Relaxed structures: Sn3CuO4

Sheets with different numbers of (001) layers were taken from layered Sn3CuO4, stacked as in the bulk. Indices refer to the conventional cell of the ordered crystal (Amm2). Each sheet stands free in vacuum, and its atoms and in-plane lattice relaxed.

Sn3CuO4 (Amm2), relaxed in LDA (SIESTA):
{"group": "Amm2", "cell": {"a": 3.889, "b": 7.362, "c": 9.143}, "sites": [["Cu", "2b", 0.5, 0, 0.5472], ["O", "2a", 0, 0, 0.0185], ["O", "2a", 0, 0, 0.5178], ["O", "4e", 0.5, 0.2472, 0.0045], ["Sn", "2b", 0.5, 0, 0.1411], ["Sn", "4d", 0, 0.2479, 0.8832]]}

A sheet of Sn3CuO4 (Amm2), 1 layer, relaxed in r2SCAN+rVV10 (our DFT code):
8
Lattice="3.8895 0 0 0 7.2585 0 0 0 15.4194" pbc="T T F"
Sn 0 1.738 6.51
Sn 0 5.52 6.51
O 1.945 1.766 7.612
O 1.945 5.493 7.612
O 0 3.629 7.678
O 0 0 7.829
Cu 1.945 3.629 7.905
Sn 1.945 0 8.929

A sheet of Sn3CuO4 (Amm2), 1 layer, relaxed in rVV10 (our DFT code):
8
Lattice="3.975 0 0 0 7.4348 0 0 0 15.4194" pbc="T T F"
Sn 0 1.78 6.49
Sn 0 5.655 6.49
O 1.987 1.824 7.616
O 1.987 5.611 7.616
O 0 3.717 7.662
O 0 0 7.834
Cu 1.987 3.717 7.923
Sn 1.987 0 8.955

A sheet of Sn3CuO4 (Amm2), 1 layer, relaxed in LDA (SIESTA):
8
Lattice="3.8669 0 0 0 7.3187 0 0 0 15.4194" pbc="T T F"
Sn 0 1.756 6.488
Sn 0 5.563 6.488
O 1.933 1.805 7.625
O 1.933 5.514 7.625
O 0 3.659 7.667
O 0 0 7.818
Cu 1.933 3.659 7.924
Sn 1.933 0 8.949

A sheet of Sn3CuO4 (Amm2), 2 layers, relaxed in r2SCAN+rVV10 (our DFT code):
16
Lattice="3.8974 0 0 0 7.2619 0 0 0 20.324" pbc="T T F"
Sn 0 1.755 6.563
Sn 0 5.507 6.563
O 1.949 1.768 7.658
O 0 3.631 7.736
O 1.949 5.494 7.658
O 0 0 7.867
Cu 1.949 3.631 7.999
Sn 1.949 0 8.944
Sn 0 1.908 11.376
Sn 0 5.354 11.376
O 0 0 12.491
O 1.949 1.873 12.465
O 1.949 5.389 12.465
Cu 1.949 0 12.727
O 0 3.631 12.72
Sn 1.949 3.631 13.798

A sheet of Sn3CuO4 (Amm2), 2 layers, relaxed in rVV10 (our DFT code):
16
Lattice="3.9742 0 0 0 7.4607 0 0 0 20.324" pbc="T T F"
Sn 0 1.805 6.47
Sn 0 5.655 6.47
O 1.987 1.839 7.592
O 1.987 5.622 7.592
O 0 3.73 7.663
O 0 0 7.783
Cu 1.987 3.73 7.944
Sn 1.987 0 8.9
Sn 0 1.955 11.421
Sn 0 5.506 11.421
O 1.987 1.899 12.548
O 1.987 5.561 12.548
O 0 0 12.56
Cu 1.987 0 12.83
O 0 3.73 12.776
Sn 1.987 3.73 13.888

A sheet of Sn3CuO4 (Amm2), 2 layers, relaxed in LDA (SIESTA):
16
Lattice="3.8907 0 0 0 7.3111 0 0 0 20.324" pbc="T T F"
Sn 0 1.793 6.644
Sn 0 5.518 6.644
O 1.945 1.803 7.757
O 1.945 5.508 7.757
O 0 0 7.93
O 0 3.656 7.874
Cu 1.945 3.656 8.146
Sn 1.945 0 9.033
Sn 0 1.884 11.256
Sn 0 5.427 11.256
O 0 0 12.439
O 1.945 1.861 12.369
O 1.945 5.45 12.369
O 0 3.656 12.564
Cu 1.945 0 12.681
Sn 1.945 3.656 13.687
